Relaxed structures: TbFe2Ge2

Films of TbFe2Ge2 with (100) faces were cut to different thicknesses. Each has the bulk's composition, and bare surfaces. The in-plane lattice was held at the bulk's, and all atoms relaxed.

TbFe2Ge2 (I4/mmm), spin-polarized, relaxed in PBEsol:
{"group": "I4/mmm", "cell": {"a": 3.958, "c": 9.833}, "sites": [["Fe", "4d", 0, 0.5, 0.25], ["Ge", "4e", 0, 0, 0.3701], ["Tb", "2a", 0, 0, 0]]}

The (100) surface of TbFe2Ge2 (I4/mmm), 4.0 Å film, spin-polarized, relaxed in PBEsol:
10
Lattice="9.8333 0 0 0 3.9581 0 0 0 14.979" pbc="T T F"
Ge 1.336 1.979 6.039
Ge 8.497 1.979 6.039
Fe 2.373 0 6.855
Fe 7.46 0 6.855
Tb 4.917 1.979 7.052
Tb 0 0 7.927
Fe 2.543 1.979 8.124
Fe 7.29 1.979 8.124
Ge 3.581 0 8.94
Ge 6.253 0 8.94

The (100) surface of TbFe2Ge2 (I4/mmm), 5.9 Å film, spin-polarized, relaxed in PBEsol:
15
Lattice="9.8333 0 0 0 3.9581 0 0 0 16.9581" pbc="T T F"
Ge 1.271 1.979 6.278
Ge 8.563 1.979 6.278
Tb 4.917 1.979 6.554
Fe 2.281 0 6.833
Fe 7.552 0 6.833
Tb 0 0 8.479
Ge 3.771 0 8.479
Ge 6.063 0 8.479
Fe 2.416 1.979 8.479
Fe 7.417 1.979 8.479
Fe 2.281 0 10.125
Fe 7.552 0 10.125
Tb 4.917 1.979 10.404
Ge 1.271 1.979 10.68
Ge 8.563 1.979 10.68

The (100) surface of TbFe2Ge2 (I4/mmm), 7.9 Å film, spin-polarized, relaxed in PBEsol:
20
Lattice="9.8333 0 0 0 3.9581 0 0 0 18.9371" pbc="T T F"
Ge 1.333 1.979 6.172
Ge 8.501 1.979 6.172
Tb 4.917 1.979 6.729
Fe 2.416 0 6.799
Fe 7.417 0 6.799
Tb 0 0 8.203
Fe 2.479 1.979 8.271
Fe 7.355 1.979 8.271
Ge 3.696 0 8.728
Ge 6.137 0 8.728
Ge 1.22 1.979 10.209
Ge 8.613 1.979 10.209
Fe 2.438 0 10.666
Fe 7.395 0 10.666
Tb 4.917 1.979 10.734
Fe 2.501 1.979 12.138
Fe 7.332 1.979 12.138
Tb 0 0 12.208
Ge 3.584 0 12.766
Ge 6.249 0 12.766
